Relaxed structures: NiSi2

Films of NiSi2 with (110) faces were cut to different thicknesses. Each has the bulk's composition, and bare surfaces. The in-plane lattice was held at the bulk's, and all atoms relaxed.

The (110) surface of NiSi2 (Fm-3m), 3.8 Å film, relaxed in PBEsol (VASP):
6
Lattice="3.8115 0 0 0 5.3903 0 0 0 14.9058" pbc="T T F"
Ni 1.906 2.695 6.438
Si 0 1.276 6.565
Si 0 4.114 6.565
Si 1.906 1.419 8.341
Si 1.906 3.971 8.341
Ni 0 0 8.467

The (110) surface of NiSi2 (Fm-3m), 5.7 Å film, relaxed in PBEsol (VASP):
9
Lattice="3.8115 0 0 0 5.3903 0 0 0 16.8116" pbc="T T F"
Si 0 1.268 6.442
Si 0 4.122 6.442
Ni 1.906 2.695 6.56
Ni 0 0 8.406
Si 1.906 1.338 8.406
Si 1.906 4.052 8.406
Ni 1.906 2.695 10.251
Si 0 1.268 10.37
Si 0 4.122 10.37

The (110) surface of NiSi2 (Fm-3m), 7.6 Å film, relaxed in PBEsol (VASP):
12
Lattice="3.8115 0 0 0 5.3903 0 0 0 18.7174" pbc="T T F"
Si 0 1.267 6.512
Ni 1.906 2.695 6.516
Si 0 4.123 6.512
Si 1.906 1.341 8.341
Si 1.906 4.049 8.341
Ni 0 0 8.525
Ni 1.906 2.695 10.192
Si 0 1.354 10.376
Si 0 4.037 10.376
Ni 0 0 12.201
Si 1.906 1.428 12.205
Si 1.906 3.962 12.205

The (110) surface of NiSi2 (Fm-3m), 9.5 Å film, relaxed in PBEsol (VASP):
15
Lattice="3.8115 0 0 0 5.3903 0 0 0 20.6231" pbc="T T F"
Si 0 1.26 6.464
Si 0 4.131 6.464
Ni 1.906 2.695 6.555
Si 1.906 1.344 8.369
Si 1.906 4.046 8.369
Ni 0 0 8.473
Si 0 1.355 10.312
Ni 1.906 2.695 10.312
Si 0 4.035 10.312
Ni 0 0 12.15
Si 1.906 1.344 12.254
Si 1.906 4.046 12.254
Ni 1.906 2.695 14.068
Si 0 1.26 14.159
Si 0 4.131 14.159
